Relaxed structures: K2SiAsP

In K2SiAsP, every K atom was replaced by Na, Rb or Cs. Each began in the structure of K2SiAsP, and the atoms and the lattice relaxed within its symmetry.

Na2SiAsP (Ima2), relaxed in PBEsol (GPAW):
{"group": "Ima2", "cell": {"a": 6.112, "b": 11.487, "c": 6.477}, "sites": [["As", "4b", 0.25, 0.6126, 0.9412], ["Na", "4b", 0.25, 0.1448, 0.6035], ["Na", "4b", 0.25, 0.6366, 0.3986], ["P", "4b", 0.25, 0.1033, 0.0615], ["Si", "4a", 0, 0, 0.2452]]}

Na2SiAsP (Ima2), relaxed in r2SCAN (VASP):
{"group": "Ima2", "cell": {"a": 6.099, "b": 11.593, "c": 6.417}, "sites": [["As", "4b", 0.25, 0.6121, 0.9404], ["Na", "4b", 0.25, 0.1454, 0.5996], ["Na", "4b", 0.25, 0.6376, 0.4014], ["P", "4b", 0.25, 0.1026, 0.0631], ["Si", "4a", 0, 0, 0.2455]]}

Rb2SiAsP (Ima2), relaxed in PBEsol (GPAW):
{"group": "Ima2", "cell": {"a": 6.252, "b": 13.588, "c": 7.169}, "sites": [["As", "4b", 0.25, 0.6002, 0.9125], ["P", "4b", 0.25, 0.0915, 0.0928], ["Rb", "4b", 0.25, 0.1478, 0.5841], ["Rb", "4b", 0.25, 0.6422, 0.4134], ["Si", "4a", 0, 0, 0.2473]]}

Rb2SiAsP (Ima2), relaxed in r2SCAN (VASP):
{"group": "Ima2", "cell": {"a": 6.271, "b": 13.729, "c": 7.255}, "sites": [["As", "4b", 0.25, 0.598, 0.9108], ["P", "4b", 0.25, 0.0892, 0.0943], ["Rb", "4b", 0.25, 0.1483, 0.5859], ["Rb", "4b", 0.25, 0.6434, 0.412], ["Si", "4a", 0, 0, 0.247]]}

Cs2SiAsP (Ima2), relaxed in HSE06 (VASP):
{"group": "Ima2", "cell": {"a": 6.315, "b": 14.464, "c": 7.68}, "sites": [["As", "4b", 0.25, 0.5923, 0.9031], ["Cs", "4b", 0.25, 0.1484, 0.5758], ["Cs", "4b", 0.25, 0.643, 0.4189], ["P", "4b", 0.25, 0.0839, 0.1041], ["Si", "4a", 0, 0, 0.2482]]}

Rb2SiAsP (Ima2), held on the lattice of K2SiAsP, relaxed in HSE06 (VASP):
{"group": "Ima2", "cell": {"a": 6.231, "b": 13.16, "c": 6.977}, "sites": [["As", "4b", 0.25, 0.6004, 0.9151], ["P", "4b", 0.25, 0.0926, 0.089], ["Rb", "4b", 0.25, 0.1491, 0.5934], ["Rb", "4b", 0.25, 0.6436, 0.4062], ["Si", "4a", 0, 0, 0.2463]]}

Rb2SiAsP (Ima2), held on the lattice of K2SiAsP, relaxed in PBEsol (GPAW):
{"group": "Ima2", "cell": {"a": 6.202, "b": 13.032, "c": 6.863}, "sites": [["As", "4b", 0.25, 0.603, 0.9176], ["P", "4b", 0.25, 0.0953, 0.0862], ["Rb", "4b", 0.25, 0.1486, 0.5933], ["Rb", "4b", 0.25, 0.6428, 0.4066], ["Si", "4a", 0, 0, 0.2462]]}

Rb2SiAsP (Ima2), held on the lattice of K2SiAsP, relaxed in r2SCAN (VASP):
{"group": "Ima2", "cell": {"a": 6.218, "b": 13.158, "c": 6.946}, "sites": [["As", "4b", 0.25, 0.6009, 0.9158], ["P", "4b", 0.25, 0.093, 0.088], ["Rb", "4b", 0.25, 0.1494, 0.5952], ["Rb", "4b", 0.25, 0.644, 0.4048], ["Si", "4a", 0, 0, 0.2461]]}
